Relaxed structures: HgSe

Biaxial strain was applied to HgSe in the (11-20) plane. Positive strain is tensile. The atoms and the rest of the lattice relaxed, so that the only stress is the imposed one.

HgSe (P3221), -1.5% biaxial strain in the (11-20) plane, relaxed in r2SCAN+D3(BJ) (our DFT code):
{"group": "C2", "cell": {"a": 7.364, "b": 4.365, "c": 9.66, "beta": 90.0}, "sites": [["Hg", "2a", 0, 0.6919, 0], ["Hg", "4c", 0.1537, 0.1528, 0.6669], ["Se", "2b", 0, 0.5137, 0.5], ["Se", "4c", 0.2397, 0.2444, 0.1674]]}

HgSe (P3221), -1.5% biaxial strain in the (11-20) plane, relaxed in rVV10 (our DFT code):
{"group": "C2", "cell": {"a": 7.464, "b": 4.435, "c": 9.824, "beta": 90.0}, "sites": [["Hg", "2a", 0, 0.6832, 0], ["Hg", "4c", 0.1578, 0.1573, 0.6671], ["Se", "2b", 0, 0.523, 0.5], ["Se", "4c", 0.235, 0.2396, 0.1676]]}

HgSe (P3221), -1.5% biaxial strain in the (11-20) plane, relaxed in PBEsol+D3(BJ) (GPAW):
{"group": "C2", "cell": {"a": 7.068, "b": 4.205, "c": 9.467, "beta": 90.0}, "sites": [["Hg", "2a", 0, 0.656, 0], ["Hg", "4c", 0.171, 0.1715, 0.6676], ["Se", "2b", 0, 0.5518, 0.5], ["Se", "4c", 0.2208, 0.2246, 0.1679]]}

HgSe (P3221), -1.5% biaxial strain in the (11-20) plane, relaxed in r2SCAN+D3(BJ)-ATM (our DFT code):
{"group": "C2", "cell": {"a": 7.407, "b": 4.388, "c": 9.684, "beta": 90.0}, "sites": [["Hg", "2a", 0, 0.6973, 0], ["Hg", "4c", 0.1511, 0.15, 0.6668], ["Se", "2b", 0, 0.5092, 0.5], ["Se", "4c", 0.2419, 0.2468, 0.1673]]}

HgSe (P3221), -1.5% biaxial strain in the (11-20) plane, relaxed in HSE06+D3(BJ) (our DFT code):
{"group": "C2", "cell": {"a": 7.216, "b": 4.282, "c": 9.511, "beta": 90.0}, "sites": [["Hg", "2a", 0, 0.667, 0], ["Hg", "4c", 0.1648, 0.1649, 0.6672], ["Se", "2b", 0, 0.5276, 0.5], ["Se", "4c", 0.2333, 0.2378, 0.1675]]}

HgSe (P3221), -1.5% biaxial strain in the (11-20) plane, relaxed in LDA (CP2K):
{"group": "C2", "cell": {"a": 7.119, "b": 4.237, "c": 9.48, "beta": 90.0}, "sites": [["Hg", "2a", 0, 0.6525, 0], ["Hg", "4c", 0.1721, 0.1728, 0.6677], ["Se", "2b", 0, 0.5455, 0.5], ["Se", "4c", 0.224, 0.2282, 0.1679]]}

HgSe (P3221), +1.5% biaxial strain in the (11-20) plane, relaxed in r2SCAN+D3(BJ) (our DFT code):
{"group": "C2", "cell": {"a": 7.589, "b": 4.278, "c": 9.955, "beta": 90.0}, "sites": [["Hg", "2a", 0, 0.712, 0], ["Hg", "4c", 0.1437, 0.1451, 0.6667], ["Se", "2b", 0, 0.5053, 0.5], ["Se", "4c", 0.2492, 0.7462, 0.8339]]}

HgSe (P3221), +1.5% biaxial strain in the (11-20) plane, relaxed in rVV10 (our DFT code):
{"group": "C2", "cell": {"a": 7.692, "b": 4.324, "c": 10.124, "beta": 90.0}, "sites": [["Hg", "2a", 0, 0.698, 0], ["Hg", "4c", 0.1512, 0.1521, 0.6665], ["Se", "2b", 0, 0.5175, 0.5], ["Se", "4c", 0.2447, 0.2402, 0.1658]]}

HgSe (P3221), +1.5% biaxial strain in the (11-20) plane, relaxed in PBEsol+D3(BJ) (GPAW):
{"group": "C2", "cell": {"a": 7.284, "b": 4.086, "c": 9.755, "beta": 90.0}, "sites": [["Hg", "2a", 0, 0.6613, 0], ["Hg", "4c", 0.1707, 0.1698, 0.6657], ["Se", "2b", 0, 0.5482, 0.5], ["Se", "4c", 0.2289, 0.2255, 0.1655]]}

HgSe (P3221), +1.5% biaxial strain in the (11-20) plane, relaxed in r2SCAN+D3(BJ)-ATM (our DFT code):
{"group": "C2", "cell": {"a": 7.633, "b": 4.303, "c": 9.979, "beta": 90.0}, "sites": [["Hg", "2a", 0, 0.7177, 0], ["Hg", "4c", 0.1406, 0.1423, 0.6668], ["Se", "2b", 0, 0.5006, 0.5], ["Se", "4c", 0.2467, 0.7485, 0.8339]]}

HgSe (P3221), +1.5% biaxial strain in the (11-20) plane, relaxed in HSE06+D3(BJ) (our DFT code):
{"group": "C2", "cell": {"a": 7.436, "b": 4.185, "c": 9.8, "beta": 90.0}, "sites": [["Hg", "2a", 0, 0.6857, 0], ["Hg", "4c", 0.1583, 0.1585, 0.6664], ["Se", "2b", 0, 0.5202, 0.5], ["Se", "4c", 0.2428, 0.2385, 0.1658]]}

HgSe (P3221), +1.5% biaxial strain in the (11-20) plane, relaxed in LDA (CP2K):
{"group": "C2", "cell": {"a": 7.336, "b": 4.116, "c": 9.768, "beta": 90.0}, "sites": [["Hg", "2a", 0, 0.6605, 0], ["Hg", "4c", 0.1714, 0.1706, 0.6658], ["Se", "2b", 0, 0.542, 0.5], ["Se", "4c", 0.2321, 0.2282, 0.1655]]}

HgSe (P3221), +3% biaxial strain in the (11-20) plane, relaxed in r2SCAN+D3(BJ) (our DFT code):
{"group": "C2", "cell": {"a": 7.701, "b": 4.246, "c": 10.102, "beta": 90.0}, "sites": [["Hg", "2a", 0, 0.7227, 0], ["Hg", "4c", 0.1373, 0.1408, 0.667], ["Se", "2b", 0, 0.5003, 0.5], ["Se", "4c", 0.2431, 0.7476, 0.8344]]}

HgSe (P3221), +3% biaxial strain in the (11-20) plane, relaxed in rVV10 (our DFT code):
{"group": "C2", "cell": {"a": 7.805, "b": 4.282, "c": 10.273, "beta": 90.0}, "sites": [["Hg", "2a", 0, 0.7072, 0], ["Hg", "4c", 0.1462, 0.1485, 0.6666], ["Se", "2b", 0, 0.5134, 0.5], ["Se", "4c", 0.2497, 0.7412, 0.8348]]}

HgSe (P3221), +3% biaxial strain in the (11-20) plane, relaxed in PBEsol+D3(BJ) (GPAW):
{"group": "C2", "cell": {"a": 7.391, "b": 4.035, "c": 9.899, "beta": 90.0}, "sites": [["Hg", "2a", 0, 0.6652, 0], ["Hg", "4c", 0.1699, 0.1683, 0.665], ["Se", "2b", 0, 0.5452, 0.5], ["Se", "4c", 0.2332, 0.2264, 0.1643]]}

HgSe (P3221), +3% biaxial strain in the (11-20) plane, relaxed in r2SCAN+D3(BJ)-ATM (our DFT code):
{"group": "C2", "cell": {"a": 7.746, "b": 4.272, "c": 10.126, "beta": 90.0}, "sites": [["Hg", "2a", 0, 0.7285, 0], ["Hg", "4c", 0.1341, 0.1379, 0.6671], ["Se", "2b", 0, 0.4955, 0.5], ["Se", "4c", 0.2406, 0.75, 0.8343]]}

HgSe (P3221), +3% biaxial strain in the (11-20) plane, relaxed in HSE06+D3(BJ) (our DFT code):
{"group": "C2", "cell": {"a": 7.545, "b": 4.153, "c": 9.945, "beta": 90.0}, "sites": [["Hg", "2a", 0, 0.6978, 0], ["Hg", "4c", 0.1522, 0.1539, 0.6664], ["Se", "2b", 0, 0.515, 0.5], ["Se", "4c", 0.2486, 0.2397, 0.1653]]}

HgSe (P3221), +3% biaxial strain in the (11-20) plane, relaxed in LDA (CP2K):
{"group": "C2", "cell": {"a": 7.445, "b": 4.066, "c": 9.913, "beta": 90.0}, "sites": [["Hg", "2a", 0, 0.6673, 0], ["Hg", "4c", 0.1693, 0.1683, 0.6652], ["Se", "2b", 0, 0.5394, 0.5], ["Se", "4c", 0.2367, 0.2283, 0.1646]]}

HgSe (P3221), +3% biaxial strain in the (11-20) plane, other dimensions held, relaxed in r2SCAN+D3(BJ) (our DFT code):
{"group": "C2", "cell": {"a": 7.701, "b": 4.317, "c": 10.102, "beta": 90.0}, "sites": [["Hg", "2a", 0, 0.7286, 0], ["Hg", "4c", 0.1347, 0.1372, 0.667], ["Se", "2b", 0, 0.4932, 0.5], ["Se", "4c", 0.2418, 0.7519, 0.8339]]}

HgSe (P3221), +3% biaxial strain in the (11-20) plane, other dimensions held, relaxed in rVV10 (our DFT code):
{"group": "C2", "cell": {"a": 7.805, "b": 4.375, "c": 10.273, "beta": 90.0}, "sites": [["Hg", "2a", 0, 0.7142, 0], ["Hg", "4c", 0.1425, 0.1444, 0.6667], ["Se", "2b", 0, 0.5043, 0.5], ["Se", "4c", 0.2477, 0.7463, 0.834]]}

HgSe (P3221), +3% biaxial strain in the (11-20) plane, other dimensions held, relaxed in PBEsol+D3(BJ) (GPAW):
{"group": "C2", "cell": {"a": 7.391, "b": 4.143, "c": 9.899, "beta": 90.0}, "sites": [["Hg", "2a", 0, 0.6683, 0], ["Hg", "4c", 0.1675, 0.167, 0.6659], ["Se", "2b", 0, 0.5347, 0.5], ["Se", "4c", 0.2359, 0.2315, 0.1655]]}

HgSe (P3221), +3% biaxial strain in the (11-20) plane, other dimensions held, relaxed in r2SCAN+D3(BJ)-ATM (our DFT code):
{"group": "C2", "cell": {"a": 7.746, "b": 4.342, "c": 10.126, "beta": 90.0}, "sites": [["Hg", "2a", 0, 0.7341, 0], ["Hg", "4c", 0.1317, 0.1345, 0.667], ["Se", "2b", 0, 0.4886, 0.5], ["Se", "4c", 0.2394, 0.7541, 0.8339]]}

HgSe (P3221), +3% biaxial strain in the (11-20) plane, other dimensions held, relaxed in HSE06+D3(BJ) (our DFT code):
{"group": "C2", "cell": {"a": 7.545, "b": 4.229, "c": 9.945, "beta": 90.0}, "sites": [["Hg", "2a", 0, 0.7041, 0], ["Hg", "4c", 0.1484, 0.1501, 0.6667], ["Se", "2b", 0, 0.5079, 0.5], ["Se", "4c", 0.2495, 0.7439, 0.8339]]}

HgSe (P3221), +3% biaxial strain in the (11-20) plane, other dimensions held, relaxed in LDA (CP2K):
{"group": "C2", "cell": {"a": 7.445, "b": 4.173, "c": 9.913, "beta": 90.0}, "sites": [["Hg", "2a", 0, 0.6723, 0], ["Hg", "4c", 0.1657, 0.1658, 0.6661], ["Se", "2b", 0, 0.5289, 0.5], ["Se", "4c", 0.2393, 0.2336, 0.1658]]}
